Relaxed structures: C

Films of C with (111) faces were cut to different thicknesses. Hydrogen caps every broken bond. The in-plane lattice was held at the bulk's, and all atoms relaxed.

The (111) surface of C (Fd-3m), 12.4 Å film, hydrogen-capped, relaxed in r2SCAN:
14
Lattice="2.5175 0 0 -1.2588 2.1802 0 0 0 26.0658" pbc="T T F"
H 1.259 0.727 6.556
C 1.259 0.727 7.658
C 0 1.453 8.145
C 0 1.453 9.693
C 0 0 10.206
C 0 0 11.748
C 1.259 0.727 12.262
C 1.259 0.727 13.804
C 0 1.453 14.318
C 0 1.453 15.86
C 0 0 16.372
C 0 0 17.921
C 1.259 0.727 18.408
H 1.259 0.727 19.51

The (111) surface of C (Fd-3m), 12.4 Å film, hydrogen-capped, relaxed in PBE:
14
Lattice="2.5255 0 0 -1.2627 2.1871 0 0 0 26.0658" pbc="T T F"
H 1.263 0.729 6.533
C 1.263 0.729 7.642
C 0 1.458 8.129
C 0 1.458 9.683
C 0 0 10.197
C 0 0 11.744
C 1.263 0.729 12.26
C 1.263 0.729 13.806
C 0 1.458 14.322
C 0 1.458 15.869
C 0 0 16.383
C 0 0 17.936
C 1.263 0.729 18.424
H 1.263 0.729 19.533

The (111) surface of C (Fd-3m), 16.5 Å film, hydrogen-capped, relaxed in r2SCAN:
18
Lattice="2.5175 0 0 -1.2588 2.1802 0 0 0 30.1899" pbc="T T F"
H 1.259 0.727 6.562
C 1.259 0.727 7.665
C 0 1.453 8.152
C 0 1.453 9.7
C 0 0 10.213
C 0 0 11.755
C 1.259 0.727 12.269
C 1.259 0.727 13.81
C 0 1.453 14.324
C 0 1.453 15.866
C 0 0 16.38
C 0 0 17.921
C 1.259 0.727 18.435
C 1.259 0.727 19.977
C 0 1.453 20.49
C 0 1.453 22.038
C 0 0 22.525
H 0 0 23.628
